Relaxed structures: HfTiS4

Sheets with different numbers of (100) layers were taken from layered HfTiS4, stacked as in the bulk. Indices refer to the conventional cell of the ordered crystal (P2/m). On the hexagonal axes of the simpler crystal in which Ti and Hf aren't told apart, (100) is of the type {0001}. Each sheet stands free in vacuum, and its atoms and in-plane lattice relaxed.

HfTiS4 (P2/m), relaxed in r2SCAN+D3(BJ) (VASP):
{"group": "P2/m", "cell": {"a": 5.767, "b": 3.521, "c": 6.09, "beta": 90.05}, "sites": [["Hf", "1a", 0, 0, 0], ["S", "2m", 0.2426, 0, 0.3435], ["S", "2n", 0.2491, 0.5, 0.8236], ["Ti", "1f", 0, 0.5, 0.5]]}

A sheet of HfTiS4 (P2/m), 1 layer, relaxed in r2SCAN+D3(BJ) (VASP):
6
Lattice="3.5275 0 0 0 6.1007 0 0 0 15.9169" pbc="T T F"
S 1.764 5.023 6.522
S 0 2.094 6.557
Hf 0 0 7.958
Ti 1.764 3.05 7.958
S 1.764 1.077 9.395
S 0 4.007 9.36

A sheet of HfTiS4 (P2/m), 2 layers, relaxed in r2SCAN+D3(BJ) (VASP):
12
Lattice="3.524 0 0 0 6.0948 0 0 0 21.5537" pbc="T T F"
S 1.762 5.016 6.435
S 0 2.094 6.472
Hf 0 0 7.864
Ti 1.762 3.044 7.884
S 1.762 1.074 9.31
S 0 4.005 9.274
S 1.762 5.025 12.244
S 0 2.094 12.279
Hf 0 0.004 13.689
Ti 1.762 3.055 13.669
S 1.762 1.083 15.119
S 0 4.004 15.081
